Relaxed structures: GaAlNP

A uniaxial stress strained GaAlNP along [100]. Positive strain is tensile. Indices refer to the conventional cell of the ordered crystal (Pmm2). On the tetragonal axes of the simpler crystal in which Al and Ga aren't told apart, [100] is of the type <100>. The atoms and the rest of the lattice relaxed, so that the only stress is the imposed one.

GaAlNP (Pmm2), -1.5% uniaxial strain along [100], relaxed in PBEsol (VASP):
{"group": "Pmm2", "cell": {"a": 3.436, "b": 3.53, "c": 4.94}, "sites": [["Al", "1d", 0.5, 0.5, 0.4469], ["Ga", "1a", 0, 0, 0.0456], ["N", "1b", 0, 0.5, 0.261], ["P", "1c", 0.5, 0, 0.7464]]}

GaAlNP (Pmm2), -0.75% uniaxial strain along [100], relaxed in PBEsol (VASP):
{"group": "Pmm2", "cell": {"a": 3.462, "b": 3.53, "c": 4.917}, "sites": [["Al", "1d", 0.5, 0.5, 0.4461], ["Ga", "1a", 0, 0, 0.045], ["N", "1b", 0, 0.5, 0.2618], ["P", "1c", 0.5, 0, 0.7471]]}

GaAlNP (Pmm2), +0.75% uniaxial strain along [100], relaxed in PBEsol (VASP):
{"group": "Pmm2", "cell": {"a": 3.515, "b": 3.53, "c": 4.873}, "sites": [["Al", "1d", 0.5, 0.5, 0.4441], ["Ga", "1a", 0, 0, 0.0442], ["N", "1b", 0, 0.5, 0.2632], ["P", "1c", 0.5, 0, 0.7485]]}

GaAlNP (Pmm2), +1.5% uniaxial strain along [100], relaxed in PBEsol (VASP):
{"group": "Pmm2", "cell": {"a": 3.53, "b": 3.541, "c": 4.851}, "sites": [["Al", "1d", 0.5, 0.5, 0.5569], ["Ga", "1a", 0, 0, 0.956], ["N", "1c", 0.5, 0, 0.7362], ["P", "1b", 0, 0.5, 0.2509]]}

GaAlNP (Pmm2), +1.5% uniaxial strain along [100], other dimensions held, relaxed in PBEsol (VASP):
{"group": "Pmm2", "cell": {"a": 3.53, "b": 3.541, "c": 4.895}, "sites": [["Al", "1d", 0.5, 0.5, 0.556], ["Ga", "1a", 0, 0, 0.9566], ["N", "1c", 0.5, 0, 0.7365], ["P", "1b", 0, 0.5, 0.2508]]}
